Monoclinic SnGe3S4 from first principles

This crystal was modelled from SnGe3Se4 (Pm; itself made from GeSe by substitution) by replacing Se by S.

How was it computed?
We optimised the atoms and lattice with plane-wave rev-vdW-DF2 in VASP, keeping the symmetry. We then ran G0W0@PBEsol (VASP) and LAK (VASP) on the result.

Computing times, on virtual CPUs of a shared server
Method | k-points | One run
rev-vdW-DF2 (VASP) | 6×6×2 | 2.2 min on 8 CPUs
LAK (VASP) | 6×6×2 | 19 min on 1 CPU
HSE03 (VASP) | 3×4×1 | 14 min on 2 CPUs
G0W0@PBEsol (VASP) | 3×3×1 | 17 min on 6 CPUs
One run is the wall time to compute the 8-atom cell from scratch, at fixed geometry with those k-points, plus any analysis of its bands, orbitals and charges, which differs between methods.

The G0W0@PBEsol k-mesh misses a band edge, which was reached by a step of 0.11 eV along the rev-vdW-DF2 bands. The formation energy's elemental references include the S8 molecule. In rev-vdW-DF2, the valence edge lies off the points of symmetry and was only roughly located, which at times puts the hole mass 10% or more off.

Where are the atoms?
data_SnGe3S4
_symmetry_space_group_name_H-M 'Pm'
_symmetry_Int_Tables_number 6
_cell_length_a 4.307
_cell_length_b 3.767
_cell_length_c 10.777
_cell_angle_alpha 90
_cell_angle_beta 90.18
_cell_angle_gamma 90
loop_
_atom_site_label
_atom_site_fract_x
_atom_site_fract_y
_atom_site_fract_z
Ge1 0.1286 0.5 0.1314
Ge2 0.6333 0 0.3792
Ge3 0.3714 0.5 0.6187
S1 0.4716 0.5 0.8423
S2 0.4992 0 0.1543
S3 0.9991 0 0.6394
S4 0.0034 0.5 0.3509
Sn1 0.8933 0 0.8838

What does the calculation predict?
Property | Method and value
Band gap (eV) | rev-vdW-DF2 gives 0.95, G0W0@PBEsol gives 1.25, LAK gives 1.30
Formation energy (eV/atom) | rev-vdW-DF2 gives −0.438
Volume per atom (Å³) | rev-vdW-DF2 gives 21.85
Harmonic-mean electron mass (m_e) | LAK gives 0.268
Harmonic-mean hole mass (m_e) | rev-vdW-DF2 gives 0.45, LAK gives 0.50

In rev-vdW-DF2 the gap is indirect; the valence edge is mainly S p; the conduction edge is mainly Ge p and Sn p.

What is known of its stability?
The polar vibrations of monochalcogenides of Ge, Sn or Pb are sensitive to the pseudopotential, the basis and, with a narrow gap or none, the k-mesh. Under one functional, two programs can differ on them by tens of cm⁻¹, and even on whether the cell is stable, so a difference between methods needn't come from the functional. At 0 K, local-orbital optB88-vdW in the program SIESTA finds no imaginary vibration at the zone centre.